Relaxed structures: Ta2Pd

The crystal structure of Ta2Pd was changed from P4/nmm to Fmmm or I4/mcm. The composition was held, and the atoms and the lattice relaxed within each structure's symmetry.

Ta2Pd (P4/nmm), relaxed in optB88-vdW (VASP):
{"group": "P4/nmm", "origin": 2, "cell": {"a": 3.312, "c": 9.376}, "sites": [["Pd", "2c", 0.25, 0.25, 0.5855], ["Ta", "2c", 0.25, 0.25, 0.2656], ["Ta", "2c", 0.25, 0.25, 0.9149]]}

Ta2Pd (P4/nmm), relaxed in r2SCAN+rVV10 (VASP):
{"group": "P4/nmm", "origin": 2, "cell": {"a": 3.292, "c": 9.327}, "sites": [["Pd", "2c", 0.25, 0.25, 0.5848], ["Ta", "2c", 0.25, 0.25, 0.2666], ["Ta", "2c", 0.25, 0.25, 0.9149]]}

Ta2Pd (P4/nmm), relaxed in MS-PBEl (VASP):
{"group": "P4/nmm", "origin": 2, "cell": {"a": 3.284, "c": 9.294}, "sites": [["Pd", "2c", 0.25, 0.25, 0.5853], ["Ta", "2c", 0.25, 0.25, 0.2664], ["Ta", "2c", 0.25, 0.25, 0.9152]]}

Ta2Pd (Fmmm), relaxed in optB88-vdW (VASP):
{"group": "Fmmm", "cell": {"a": 3.671, "b": 4.311, "c": 12.89}, "sites": [["Pd", "4a", 0, 0, 0], ["Ta", "8i", 0, 0, 0.3366]]}

Ta2Pd (Fmmm), relaxed in MS-PBEl (VASP):
{"group": "Fmmm", "cell": {"a": 3.646, "b": 4.262, "c": 12.783}, "sites": [["Pd", "4a", 0, 0, 0], ["Ta", "8i", 0, 0, 0.337]]}

Ta2Pd (I4/mcm), relaxed in optB88-vdW (VASP):
{"group": "I4/mcm", "cell": {"a": 6.415, "c": 5.104}, "sites": [["Pd", "4a", 0, 0, 0.25], ["Ta", "8h", 0.1525, 0.3475, 0.5]]}

Ta2Pd (I4/mcm), relaxed in r2SCAN+rVV10 (VASP):
{"group": "I4/mcm", "cell": {"a": 6.385, "c": 5.073}, "sites": [["Pd", "4a", 0, 0, 0.25], ["Ta", "8h", 0.1538, 0.3462, 0.5]]}

Ta2Pd (I4/mcm), relaxed in MS-PBEl (VASP):
{"group": "I4/mcm", "cell": {"a": 6.37, "c": 5.057}, "sites": [["Pd", "4a", 0, 0, 0.25], ["Ta", "8h", 0.1538, 0.3462, 0.5]]}
